Relaxed structures: WMoS2Te2

Sheets with different numbers of (100) layers were taken from layered WMoS2Te2, stacked as in the bulk. Indices refer to the conventional cell of the ordered crystal (Cm). On the hexagonal axes of the simpler crystal in which Mo and W aren't told apart, (100) is of the type {0001}. Each sheet stands free in vacuum, and its atoms and in-plane lattice relaxed.

A sheet of WMoS2Te2 (Cm), 1 layer, relaxed in PBE+D3(BJ) (GPAW):
6
Lattice="3.3233 0 0 0 5.759 0 0 0 16.3972" pbc="T T F"
S 0 1.92 6.495
S 1.662 4.803 6.497
W 1.662 0.953 7.97
Mo 0 3.85 7.992
Te 0 1.925 9.887
Te 1.662 4.799 9.897

A sheet of WMoS2Te2 (Cm), 2 layers, relaxed in PBE+D3(BJ) (GPAW):
12
Lattice="3.3217 0 0 0 5.7564 0 0 0 22.8035" pbc="T T F"
S 0 1.919 6.445
S 1.661 4.8 6.447
W 1.661 0.952 7.92
Mo 0 3.847 7.943
Te 0 1.923 9.835
Te 1.661 4.797 9.845
S 0 0.007 12.954
S 1.661 2.881 12.954
W 0 1.914 14.427
Mo 1.661 4.81 14.449
Te 1.661 2.887 16.342
Te 0 0.002 16.353

A sheet of WMoS2Te2 (Cm), 3 layers, relaxed in PBE+D3(BJ) (GPAW):
18
Lattice="3.3228 0 0 0 5.7588 0 0 0 29.2098" pbc="T T F"
S 0 1.921 6.432
S 1.661 4.804 6.434
W 1.661 0.954 7.9
Mo 0 3.849 7.921
Te 0 1.925 9.818
Te 1.661 4.8 9.827
S 0 0.007 12.904
S 1.661 2.882 12.904
W 0 1.916 14.374
Mo 1.661 4.811 14.392
Te 0 0.002 16.297
Te 1.661 2.888 16.288
S 1.661 0.967 19.382
S 0 3.84 19.38
Mo 0 0.01 20.869
W 1.661 2.878 20.853
Te 1.661 0.964 22.781
Te 0 3.847 22.771
